Relaxed structures: In2AlN3

One point defect at a time was put into In2AlN3: N vacancy (site 6 of 6); In vacancy (site 2 of 4). The perfect cell has 36 atoms. Its lattice was held, and the atoms relaxed.

In2AlN3 (Cm), relaxed in r2SCAN (VASP):
{"group": "Cm", "cell": {"a": 12.528, "b": 3.38, "c": 8.082, "beta": 105.32}, "sites": [["Al", "2a", 0.2795, 0, 0.0645], ["Al", "2a", 0.4408, 0.5, 0.3846], ["In", "2a", 0.0541, 0.5, 0.1189], ["In", "2a", 0.11, 0.5, 0.7207], ["In", "2a", 0.2261, 0, 0.4368], ["In", "2a", 0.3841, 0.5, 0.7811], ["N", "2a", 0.0847, 0, 0.5454], ["N", "2a", 0.1612, 0, 0.1673], ["N", "2a", 0.2649, 0.5, 0.9337], ["N", "2a", 0.3312, 0.5, 0.5072], ["N", "2a", 0.4187, 0, 0.2483], ["N", "2a", 0.4847, 0, 0.8516]]}

A neutral N vacancy (site 6 of 6) in In2AlN3 (Cm), 36-atom cell, spin-polarized, relaxed in r2SCAN (VASP):
35
Lattice="-6.2642 -5.0706 0.0281 6.2642 -5.0706 -0.0281 -2.1005 0 7.8039" pbc="T T T"
Al -2.888 -5.071 0.519
Al 3.39 -7.08 0.623
Al 3.39 -3.062 0.623
In 0.42 -8.467 0.896
In 0.46 -5.071 0.91
In 0.42 -1.674 0.896
N 1.702 -6.777 1.267
N -4.587 -5.071 1.325
N 1.702 -3.365 1.267
N -1.528 -8.424 1.945
N -1.513 -5.071 1.933
N -1.528 -1.717 1.945
Al -1.53 -6.73 3.031
Al 4.69 -5.071 2.98
Al -1.53 -3.412 3.031
In 1.911 -6.764 3.407
In -4.369 -5.071 3.431
In 1.911 -3.377 3.407
N 3.082 -5.071 3.929
N -3.174 -6.751 3.95
N -3.174 -3.39 3.95
N -0.083 -6.783 4.244
N -0.083 -3.359 4.244
N -6.366 -5.071 4.25
In -0.197 -8.479 5.605
In 0.007 -5.071 5.618
In -0.197 -1.662 5.605
In -3.049 -6.737 6.08
In 2.908 -5.071 6.123
In -3.049 -3.404 6.08
N -2.063 -8.511 6.632
N -1.872 -5.071 6.623
N -2.063 -1.631 6.632
N -4.891 -6.682 7.271
N -4.891 -3.46 7.271

A neutral N vacancy (site 6 of 6) in In2AlN3 (Cm), 36-atom cell, spin-polarized, relaxed in PBEsol (VASP):
35
Lattice="-6.2542 -5.0652 0.0284 6.2542 -5.0652 -0.0284 -2.0975 0 7.788" pbc="T T T"
Al -2.882 -5.065 0.512
Al 3.387 -7.057 0.606
Al 3.387 -3.074 0.606
In 0.42 -8.456 0.896
In 0.454 -5.065 0.908
In 0.42 -1.675 0.896
N 1.693 -6.766 1.267
N -4.584 -5.065 1.323
N 1.693 -3.365 1.267
N -1.52 -8.419 1.941
N -1.507 -5.065 1.927
N -1.52 -1.711 1.941
Al -1.525 -6.723 3.023
Al 4.687 -5.065 2.973
Al -1.525 -3.407 3.023
In 1.907 -6.757 3.401
In -4.364 -5.065 3.426
In 1.907 -3.373 3.401
N -3.173 -6.744 3.943
N 3.071 -5.065 3.927
N -3.173 -3.386 3.943
N -0.077 -6.773 4.248
N -0.077 -3.357 4.248
N -6.35 -5.065 4.251
In -0.197 -8.47 5.597
In 0.009 -5.065 5.616
In -0.197 -1.66 5.597
In -3.045 -6.73 6.068
In 2.904 -5.065 6.111
In -3.045 -3.4 6.068
N -2.063 -8.503 6.62
N -1.871 -5.065 6.609
N -2.063 -1.628 6.62
N -4.887 -6.676 7.242
N -4.887 -3.454 7.242

A neutral In vacancy (site 2 of 4) in In2AlN3 (Cm), 36-atom cell, spin-polarized, relaxed in r2SCAN (VASP):
35
Lattice="-6.2642 -5.0706 0.0281 6.2642 -5.0706 -0.0281 -2.1005 0 7.8039" pbc="T T T"
Al 3.384 -6.803 0.529
Al -2.884 -5.071 0.497
Al 3.384 -3.338 0.529
In 0.42 -8.456 0.923
In 0.477 -5.071 0.942
In 0.42 -1.686 0.923
N 1.679 -6.78 1.29
N -4.589 -5.071 1.313
N 1.679 -3.361 1.29
N -1.535 -5.071 1.919
N -1.53 -8.45 1.956
N -1.53 -1.692 1.956
Al -1.572 -6.743 2.985
Al 4.72 -5.071 2.988
Al -1.572 -3.398 2.985
In 1.887 -6.745 3.406
In -4.382 -5.071 3.423
In 1.887 -3.396 3.406
N -3.202 -6.761 3.936
N 3.077 -5.071 3.929
N -3.202 -3.38 3.936
N -0.099 -6.88 4.144
N -0.099 -3.261 4.144
N -6.358 -5.071 4.311
In -0.136 -8.406 5.641
In -0.136 -1.735 5.641
In 3.122 -5.071 6.049
In -3.066 -6.79 6.052
In -3.066 -3.351 6.052
N -1.99 -8.475 6.644
N -1.99 -1.666 6.644
N -2.116 -5.071 6.719
N -4.883 -6.762 7.291
N -4.883 -3.379 7.291
N 1.542 -5.071 7.506

A neutral In vacancy (site 2 of 4) in In2AlN3 (Cm), 36-atom cell, spin-polarized, relaxed in PBEsol (VASP):
35
Lattice="-6.2542 -5.0652 0.0284 6.2542 -5.0652 -0.0284 -2.0975 0 7.788" pbc="T T T"
Al 3.381 -6.773 0.511
Al -2.87 -5.065 0.49
Al 3.381 -3.358 0.511
In 0.417 -8.447 0.923
In 0.474 -5.065 0.923
In 0.417 -1.684 0.923
N 1.671 -6.773 1.293
N -4.583 -5.065 1.311
N 1.671 -3.358 1.293
N -1.527 -5.065 1.921
N -1.52 -8.442 1.954
N -1.52 -1.689 1.954
Al -1.568 -6.739 2.975
Al 4.716 -5.065 2.979
Al -1.568 -3.392 2.975
In 1.882 -6.738 3.404
In -4.375 -5.065 3.418
In 1.882 -3.392 3.404
N -3.2 -6.754 3.932
N 3.068 -5.065 3.932
N -3.2 -3.376 3.932
N -0.094 -6.895 4.134
N -0.094 -3.235 4.134
N -6.341 -5.065 4.308
In -0.135 -8.402 5.634
In -0.135 -1.729 5.634
In -3.056 -6.772 6.046
In -3.056 -3.358 6.046
In 3.09 -5.065 6.056
N -1.989 -8.468 6.63
N -1.989 -1.663 6.63
N -2.098 -5.065 6.694
N -4.879 -6.758 7.272
N -4.879 -3.373 7.272
N 1.521 -5.065 7.477
